Ag4AuSn (C2)

This crystal was built from Au5Sn (R32) by replacing 80% of the Au by Ag in an ordered pattern.

How was it computed?
We optimised the atoms and lattice with plane-wave r2SCAN, keeping the symmetry. For comparison we relaxed it with PBEsol and the machine-learned potential MACE-MPA-0.

Computing times, on virtual CPUs of a shared AMD EPYC server
Method | k-points | One run
r2SCAN | 8×8×8 | 2.7 min on 1 CPU
PBEsol | 8×8×8 | 97 s on 1 CPU
r2SCAN+SOC | 8×8×8 | 2.5 min on 2 CPUs
MACE-MPA-0 | n/a | under 1 s on 1 CPU
One run is the wall time to compute the 6-atom cell from scratch, at fixed geometry with those k-points, plus any analysis of its bands, orbitals and charges, which differs between methods.

The density of states is a broadened average over interpolated bands, and can be 20% or more from the value at the Fermi level itself.

Where are the atoms?
The crystal is monoclinic (C2). Its primitive cell in POSCAR format:
Ag4AuSn
1.0
2.567 1.4821 4.8214
-2.5838 1.4134 4.8511
-0.0679 -2.9444 4.8511
Sn Ag Au
1 4 1
Direct
0.5 0.5115 0.4885
0.1691 0.1765 0.1582
0.8309 0.8418 0.8235
0.6722 0.3208 0.0095
0.3278 0.9905 0.6792
0 0.6589 0.3411

What is known of its stability?
At 0 K, r2SCAN finds no imaginary vibration at the zone centre. Its r2SCAN energy of mixing from Au5Sn and Ag5Sn in the R32 structure is −31 meV/atom.

What does the calculation predict?
Method | Formation energy (eV/atom) | Volume per atom (Å³) | Bulk modulus (GPa) | Density of states within 0.4 eV of E_F (states/eV per atom)
r2SCAN | −0.022 | 18.25 | n/a | 0.25
PBEsol | −0.065 | 17.61 | n/a | 0.26
MACE-MPA-0 | −0.043 | 18.92 | 72 | n/a

It has no band gap in r2SCAN.